Relaxed structures: WB2

In WB2, every B atom was replaced by C, Al or Ga. Each began in the structure of WB2, and the atoms and the lattice relaxed within its symmetry.

WC2 (P63/mmc), unstable to distortion according to a learned potential, relaxed in PBEsol (GPAW):
{"group": "P6_3/mmc", "cell": {"a": 2.734, "c": 17.096}, "sites": [["C", "2b", 0, 0, 0.25], ["C", "2d", "1/3", "2/3", 0.75], ["C", "4f", "1/3", "2/3", 0.5242], ["W", "4f", "1/3", "2/3", 0.1049]]}

WAl2 (P63/mmc), unstable to distortion according to a learned potential, relaxed in PBEsol (GPAW):
{"group": "P6_3/mmc", "cell": {"a": 4.297, "c": 13.173}, "sites": [["Al", "2b", 0, 0, 0.25], ["Al", "2d", "1/3", "2/3", 0.75], ["Al", "4f", "1/3", "2/3", 0.5502], ["W", "4f", "1/3", "2/3", 0.1558]]}

WC2 (P63/mmc), held on the lattice of WB2, relaxed in PBEsol (GPAW):
{"group": "P6_3/mmc", "cell": {"a": 3.002, "c": 13.936}, "sites": [["C", "2b", 0, 0, 0.25], ["C", "2d", "1/3", "2/3", 0.75], ["C", "4f", "1/3", "2/3", 0.5353], ["W", "4f", "1/3", "2/3", 0.1192]]}
